Zr4TaC5 (I4/mmm)

The starting structure is that of ZrC (Fm-3m), with 1/5 of the Zr replaced by Ta in one ordered arrangement.

Quantum ESPRESSO relaxed the cell in PBEsol, with GBRV 1.5 ultrasoft PBEsol pseudopotentials, cutoffs of 50 Ry for the orbitals and 400 Ry for the density, and Gaussian smearing of 0.1 eV. A copy was also relaxed with the machine-learned potential SevenNet-l3i5.

Computing times, on virtual CPUs of a shared server
Method | k-points | One run
PBEsol (Quantum ESPRESSO) | 9×9×9 | 2.2 min on 8 CPUs
SevenNet-l3i5 | n/a | under 1 s on 1 CPU
One run is the wall time to compute the 10-atom cell from scratch, at fixed geometry with those k-points, plus any analysis of its bands, orbitals and charges, which differs between methods.

The density of states is a broadened average over interpolated bands, and can be 20% or more from the value at the Fermi level itself. The formation energy's elemental references include diamond-cubic C.

The crystal is tetragonal, I4/mmm (No. 139), with a = 3.267 Å, c = 23.075 Å. Its sites are C 4e (0, 0, 0.3007), 4e (0, 0, 0.0960), 2b (0, 0, 1/2); Zr 4e (0, 0, 0.1995), 4e (0, 0, 0.4013); Ta 2a (0, 0, 0).

At 0 K, PBEsol in the program VASP finds no imaginary vibration at the zone centre.

Property | Method and value
Formation energy (eV/atom) | PBEsol gives −0.894, SevenNet-l3i5 gives −0.825
Volume per atom (Å³) | PBEsol gives 12.32, SevenNet-l3i5 gives 12.77
Bulk modulus (GPa) | SevenNet-l3i5 gives 238
Density of states at E_F (states/eV per atom) | PBEsol gives 0.20
Shear modulus (GPa) | SevenNet-l3i5 gives 155
Debye temperature from elasticity (K) | SevenNet-l3i5 gives 626
Highest phonon at Γ (cm⁻¹) | SevenNet-l3i5 gives 588

It has no band gap in PBEsol, and the states at the Fermi level are mainly C p and Zr d.